Relaxed structures: Cs2CoF6

In Cs2CoF6, a fraction x of the F atoms was replaced by Cl. Every composition used one cell of 9 atoms with 6 of these sites, and the atoms and the lattice relaxed.

Cs2CoF6 (Fm-3m), spin-polarized, relaxed in r2SCAN (doubtful: the run may have ended in a false, metastable or unconverged electronic or spin state):
{"group": "Fm-3m", "cell": {"a": 8.942}, "sites": [["Co", "4a", 0, 0, 0], ["Cs", "8c", 0.25, 0.25, 0.25], ["F", "24e", 0, 0, 0.2074]]}

Cs2CoF6 (Fm-3m), spin-polarized, relaxed in PBEsol (doubtful):
{"group": "Fm-3m", "cell": {"a": 8.842}, "sites": [["Co", "4a", 0, 0, 0], ["Cs", "8c", 0.25, 0.25, 0.25], ["F", "24e", 0, 0, 0.2027]]}

Cs2CoF6 (Fm-3m), spin-polarized, relaxed in HSE06 (doubtful: the run may have ended in a false, metastable or unconverged electronic or spin state):
{"group": "Fm-3m", "cell": {"a": 9.106}, "sites": [["Co", "4a", 0, 0, 0], ["Cs", "8c", 0.25, 0.25, 0.25], ["F", "24e", 0, 0, 0.2025]]}

Cs2CoClF5 (I4mm), spin-polarized, relaxed in PBEsol (doubtful):
{"group": "I4mm", "cell": {"a": 6.67, "c": 8.385}, "sites": [["Cl", "2a", 0, 0, 0.2579], ["Co", "2a", 0, 0, 0.9964], ["Cs", "4b", 0, 0.5, 0.2424], ["F", "2a", 0, 0, 0.7811], ["F", "8c", 0.1904, 0.1904, 0.995]]}

Cs2CoClF5 (I4mm), spin-polarized, relaxed in HSE06 (doubtful):
{"group": "I4mm", "cell": {"a": 6.793, "c": 8.821}, "sites": [["Cl", "2a", 0, 0, 0.248], ["Co", "2a", 0, 0, 0.995], ["Cs", "4b", 0, 0.5, 0.2452], ["F", "2a", 0, 0, 0.7895], ["F", "8c", 0.1844, 0.1844, 0.9943]]}

Cs2CoCl4F2 (I4/mmm), spin-polarized, relaxed in PBEsol (doubtful):
{"group": "I4/mmm", "cell": {"a": 6.778, "c": 10.248}, "sites": [["Cl", "8h", 0.2318, 0.2318, 0], ["Co", "2a", 0, 0, 0], ["Cs", "4d", 0, 0.5, 0.25], ["F", "4e", 0, 0, 0.1747]]}

Cs2CoCl5F (I4mm), spin-polarized, relaxed in PBEsol:
{"group": "I4mm", "cell": {"a": 7.009, "c": 10.063}, "sites": [["Cl", "2a", 0, 0, 0.2147], ["Cl", "8c", 0.2243, 0.2243, 0.9949], ["Co", "2a", 0, 0, 0.9965], ["Cs", "4b", 0, 0.5, 0.246], ["F", "2a", 0, 0, 0.8174]]}

Cs2CoCl6 (Fm-3m), spin-polarized, relaxed in PBEsol:
{"group": "Fm-3m", "cell": {"a": 10.054}, "sites": [["Cl", "24e", 0, 0, 0.221], ["Co", "4a", 0, 0, 0], ["Cs", "8c", 0.25, 0.25, 0.25]]}

Cs2CoCl6 (Fm-3m), spin-polarized, relaxed in HSE06:
{"group": "Fm-3m", "cell": {"a": 10.406}, "sites": [["Cl", "24e", 0, 0, 0.2151], ["Co", "4a", 0, 0, 0], ["Cs", "8c", 0.25, 0.25, 0.25]]}
